Cubic TiFe2Pb from first principles

TiFe2Pb was derived from TiFe2Si (Fm-3m) by replacing Si by Pb.

r2SCAN: meta-GGA DFT (our DFT code), gave the structure
HSE06: hybrid DFT (our DFT code), relaxed for itself
PBEsol: plane-wave DFT (our DFT code), relaxed for itself
RPA@r2SCAN: random-phase approximation (VASP), at the r2SCAN geometry

Computing times, on virtual CPUs of a shared AMD EPYC server
Method | k-points | One run
r2SCAN (our DFT code) | 11×11×11 | 15 s on 1 CPU
r2SCAN (VASP) | 11×11×11 | not given
PBEsol (our DFT code) | 11×11×11 | 14 s on 1 CPU
SCAN (VASP) | 11×11×11 | not given
HSE06 (our DFT code) | 10×10×10 | 20 s on 6 CPUs
RPA@r2SCAN (VASP) | n/a | not given
One run is the wall time to compute the 4-atom cell from scratch, at fixed geometry with those k-points, plus any analysis of its bands, orbitals and charges, which differs between methods. The RPA's time for a cell covers about twenty starts of its program, on the primitive cell and several k-meshes, which count as one run.

The properties listed below are for a state with no moment on Fe. Spin-orbit coupling is left out of the properties listed below, though the crystal holds Pb. The RPA's numerical error is about 5 meV per atom in a crystal with a clear gap and 15 in one without, or at times three times that, so it doesn't resolve smaller differences. Its formation energies count from magnetic elements whose own energies can be 0.1 to 0.2 eV per atom off. The density of states is a broadened average over interpolated bands, and can be 20% or more from the value at the Fermi level itself.

Property | Method and value
Band gap (eV) | r2SCAN gives 0.11, HSE06 gives 1.30, PBEsol gives 0.00
Formation energy (eV/atom) | r2SCAN gives 0.306, HSE06 gives 0.557, PBEsol gives 0.037, RPA@r2SCAN gives 0.066
Volume per atom (Å³) | r2SCAN gives 14.09, HSE06 gives 13.91, PBEsol gives 13.87
Bulk modulus (GPa) | PBEsol gives 191
Density of states at E_F (states/eV per atom) | PBEsol gives 0.40
Shear modulus (GPa) | PBEsol gives 91
Debye temperature from elasticity (K) | PBEsol gives 398

The r2SCAN gap is so narrow that the bands may be crossed or inverted.

At 0 K, r2SCAN finds no imaginary vibration at the zone centre. In r2SCAN it is unstable against its elements.

The crystal is cubic, Fm-3m (No. 225), with a = 6.087 Å. Its sites are Pb 4b (0, 0, 1/2); Ti 4a (0, 0, 0); Fe 8c (1/4, 1/4, 1/4).